Relaxed structures: Ag2InGaSe2Te2

In Ag2InGaSe2Te2, every In atom was replaced by Al, Sc or Lu. Each began in the structure of Ag2InGaSe2Te2, and the atoms and the lattice relaxed within its symmetry.

Ag2InGaSe2Te2 (C2), relaxed in r2SCAN+D3(BJ)-ATM (our DFT code):
{"group": "C2", "cell": {"a": 8.82, "b": 11.87, "c": 6.162, "beta": 134.17}, "sites": [["Ag", "2a", 0, 0.0113, 0], ["Ag", "2b", 0, 0.2327, 0.5], ["Ga", "2b", 0, 0.7381, 0.5], ["In", "2a", 0, 0.4997, 0], ["Se", "4c", 0.2248, 0.6253, 0.4881], ["Te", "4c", 0.2358, 0.8641, 0.9842]]}

Ag2InGaSe2Te2 (C2), relaxed in MS-PBEl (VASP):
{"group": "C2", "cell": {"a": 8.86, "b": 12.062, "c": 6.235, "beta": 134.63}, "sites": [["Ag", "2a", 0, 0.0041, 0], ["Ag", "2b", 0, 0.2386, 0.5], ["Ga", "2b", 0, 0.7378, 0.5], ["In", "2a", 0, 0.5015, 0], ["Se", "4c", 0.2298, 0.625, 0.4939], ["Te", "4c", 0.2372, 0.8643, 0.9859]]}

Ag2AlGaSe2Te2 (C2), relaxed in r2SCAN (our DFT code):
{"group": "C2", "cell": {"a": 8.777, "b": 11.477, "c": 6.107, "beta": 134.03}, "sites": [["Ag", "2a", 0, 0.9926, 0], ["Ag", "2b", 0, 0.7704, 0.5], ["Al", "2a", 0, 0.4952, 0], ["Ga", "2b", 0, 0.2605, 0.5], ["Se", "4c", 0.2102, 0.3809, 0.9598], ["Te", "4c", 0.2479, 0.6295, 0.4815]]}

Ag2AlGaSe2Te2 (C2), relaxed in r2SCAN+D3(BJ)-ATM (our DFT code):
{"group": "C2", "cell": {"a": 8.739, "b": 11.418, "c": 6.076, "beta": 134.0}, "sites": [["Ag", "2a", 0, 0.9917, 0], ["Ag", "2b", 0, 0.7715, 0.5], ["Al", "2a", 0, 0.4954, 0], ["Ga", "2b", 0, 0.2601, 0.5], ["Se", "4c", 0.2105, 0.3809, 0.9599], ["Te", "4c", 0.2478, 0.6295, 0.4826]]}

Ag2ScGaSe2Te2 (C2), relaxed in PBEsol (our DFT code):
{"group": "C2", "cell": {"a": 8.498, "b": 12.062, "c": 5.969, "beta": 132.91}, "sites": [["Ag", "2a", 0, 0.0006, 0], ["Ag", "2b", 0, 0.276, 0.5], ["Ga", "2b", 0, 0.7541, 0.5], ["Sc", "2a", 0, 0.482, 0], ["Se", "4c", 0.2248, 0.8775, 0.4931], ["Te", "4c", 0.2427, 0.6359, 0.9981]]}

Ag2ScGaSe2Te2 (C2), relaxed in r2SCAN (our DFT code):
{"group": "C2", "cell": {"a": 8.685, "b": 12.097, "c": 6.164, "beta": 134.03}, "sites": [["Ag", "2a", 0, 0.9976, 0], ["Ag", "2b", 0, 0.2721, 0.5], ["Ga", "2b", 0, 0.7574, 0.5], ["Sc", "2a", 0, 0.4868, 0], ["Se", "4c", 0.2289, 0.8768, 0.5043], ["Te", "4c", 0.2392, 0.6359, 0.9867]]}

Ag2ScGaSe2Te2 (C2), relaxed in r2SCAN+D3(BJ)-ATM (our DFT code):
{"group": "C2", "cell": {"a": 8.635, "b": 12.042, "c": 6.115, "beta": 133.83}, "sites": [["Ag", "2a", 0, 0.9978, 0], ["Ag", "2b", 0, 0.2737, 0.5], ["Ga", "2b", 0, 0.7565, 0.5], ["Sc", "2a", 0, 0.4859, 0], ["Se", "4c", 0.2277, 0.8768, 0.5025], ["Te", "4c", 0.2399, 0.636, 0.9888]]}

Ag2LuGaSe2Te2 (C2), relaxed in PBEsol (our DFT code):
{"group": "C2", "cell": {"a": 8.535, "b": 12.289, "c": 5.995, "beta": 132.73}, "sites": [["Ag", "2a", 0, 0.0005, 0], ["Ag", "2b", 0, 0.2754, 0.5], ["Ga", "2b", 0, 0.7542, 0.5], ["Lu", "2a", 0, 0.4824, 0], ["Se", "4c", 0.2184, 0.8745, 0.4796], ["Te", "4c", 0.2485, 0.639, 0.9962]]}

Ag2LuGaSe2Te2 (C2), relaxed in r2SCAN (our DFT code):
{"group": "C2", "cell": {"a": 8.729, "b": 12.318, "c": 6.191, "beta": 133.86}, "sites": [["Ag", "2a", 0, 0.9977, 0], ["Ag", "2b", 0, 0.2712, 0.5], ["Ga", "2b", 0, 0.7575, 0.5], ["Lu", "2a", 0, 0.4872, 0], ["Se", "4c", 0.2222, 0.874, 0.4911], ["Te", "4c", 0.2447, 0.639, 0.985]]}

Ag2LuGaSe2Te2 (C2), relaxed in r2SCAN+D3(BJ)-ATM (our DFT code):
{"group": "C2", "cell": {"a": 8.675, "b": 12.271, "c": 6.138, "beta": 133.63}, "sites": [["Ag", "2a", 0, 0.998, 0], ["Ag", "2b", 0, 0.2728, 0.5], ["Ga", "2b", 0, 0.7566, 0.5], ["Lu", "2a", 0, 0.4861, 0], ["Se", "4c", 0.2211, 0.874, 0.4891], ["Te", "4c", 0.2453, 0.639, 0.9871]]}

Ag2LuGaSe2Te2 (C2), relaxed in MS-PBEl (VASP):
{"group": "C2", "cell": {"a": 8.769, "b": 12.368, "c": 6.184, "beta": 133.64}, "sites": [["Ag", "2a", 0, 0.0037, 0], ["Ag", "2b", 0, 0.264, 0.5], ["Ga", "2b", 0, 0.7604, 0.5], ["Lu", "2a", 0, 0.4853, 0], ["Se", "4c", 0.2226, 0.8743, 0.4851], ["Te", "4c", 0.2441, 0.6387, 0.9846]]}
